Computed properties of La6In2SnGe (F222)

La6In2SnGe was built from La3InGa (Fmmm) by replacing 50% of the Ga by Ge in an ordered pattern, then replacing Ga by Sn.

r2SCAN: meta-GGA DFT (our DFT code), gave the structure
HSE06: hybrid DFT (our DFT code), relaxed for itself
PBEsol: plane-wave DFT (our DFT code), relaxed for itself

Computing times, on virtual CPUs of a shared AMD EPYC server
Method | k-points | One run
r2SCAN (our DFT code) | 6×6×6 | 3 min on 1 CPU
PBEsol (our DFT code) | 6×6×6 | 2.9 min on 1 CPU
rMS-RPBEl (VASP) | 6×6×6 | not given
r2SCAN+SOC (our DFT code) | 6×6×6 | 2.3 min on 4 CPUs
HSE06 (our DFT code) | 6×6×6 | 88 s on 12 CPUs
HSE12 (our DFT code) | 6×6×6 | 1.8 min on 12 CPUs
One run is the wall time to compute the 10-atom cell from scratch, at fixed geometry with those k-points, plus any analysis of its bands, orbitals and charges, which differs between methods.

HSE06 tends to make a metal's bands too wide and its moments too large, so a GGA is often nearer to measurement. The density of states is a broadened average over interpolated bands, and can be 20% or more from the value at the Fermi level itself.

The crystal is orthorhombic (F222). Its primitive cell in extended XYZ format, in Å:
10
Lattice="0 4.8955 8.544 3.7338 0 8.544 3.7338 4.8955 0" pbc="T T T"
Ge 1.867 2.448 4.272
Sn 5.601 7.343 12.816
In 1.444 4.895 8.544
In 6.024 4.895 8.544
La 3.734 4.895 3.223
La 3.734 4.895 13.865
La 3.799 6.827 6.898
La 3.799 2.964 10.19
La 3.669 2.964 6.898
La 3.669 6.827 10.19

Formation energy (eV/atom): r2SCAN gives −0.671, HSE06 gives −0.655, PBEsol gives −0.571
Volume per atom (Å³): r2SCAN gives 31.23, HSE06 gives 31.37, PBEsol gives 29.72
Density of states at E_F (states/eV per atom): r2SCAN gives 0.78, HSE06 gives 0.70, PBEsol gives 0.83
Highest phonon at Γ (cm⁻¹): PBEsol gives 161

It has no band gap in r2SCAN, and the states at the Fermi level are mainly La d. It has none in HSE06 or HSE12 either. r2SCAN in the program GPAW has no result, as it didn't converge within the allowed steps.

At 0 K, PBEsol finds it unstable, with imaginary vibration at the zone centre (down to 32i cm⁻¹).